Computed properties of BaAu2SnSb (I-4m2)

The starting structure is a calculated one from the Alexandria database (agm005020874).

Method
The geometry is from r2SCAN (our DFT code, 500 eV cutoff) under symmetry constraints. Values from PBEsol (our DFT code) and the machine-learned potential PET-OMAD-S follow a separate relaxation.

Computing times, on virtual CPUs of a shared AMD EPYC server
Method | k-points | One run
r2SCAN (our DFT code) | 8×8×8 | 70 s on 1 CPU
r2SCAN (VASP) | 8×8×8 | not given
PBEsol (our DFT code) | 8×8×8 | 39 s on 1 CPU
MGGAC (VASP) | 8×8×8 | not given
r2SCAN+D3(BJ)-ATM (our DFT code) | 8×8×8 | 41 s on 1 CPU
HSE06 (our DFT code) | 8×8×8 | 56 s on 8 CPUs
PET-OMAD-S | n/a | under 1 s on 1 CPU
One run is the wall time to compute the 5-atom cell from scratch, at fixed geometry with those k-points, plus any analysis of its bands, orbitals and charges, which differs between methods.

The density of states is a broadened average over interpolated bands, and can be 20% or more from the value at the Fermi level itself.

Structure
{"space_group": "I-4m2 (No. 119)", "abc_angstrom": [4.785, 4.785, 11.737], "angles": [90, 90, 90], "sites": [["Sn", "2c", 0, 0.5, 0.25], ["Sb", "2d", 0.5, 0, 0.25], ["Ba", "2a", 0, 0, 0], ["Au", "4e", 0, 0, 0.3828]]}

Properties
Formation energy (eV/atom): r2SCAN gives −0.598, PBEsol gives −0.590, PET-OMAD-S gives −0.582
Volume per atom (Å³): r2SCAN gives 26.88, PBEsol gives 26.03, PET-OMAD-S gives 25.94
Bulk modulus (GPa): PBEsol gives 69, PET-OMAD-S gives 67
Density of states at E_F (states/eV per atom): r2SCAN gives 0.34, PBEsol gives 0.36
Shear modulus (GPa): PBEsol gives 20, PET-OMAD-S gives 21
Debye temperature from elasticity (K): PBEsol gives 163, PET-OMAD-S gives 165
Highest phonon at Γ (cm⁻¹): PBEsol gives 130, PET-OMAD-S gives 131

It has no band gap in r2SCAN. It has none in HSE06 either.

Stability
At 0 K, PBEsol finds no imaginary vibration at the zone centre.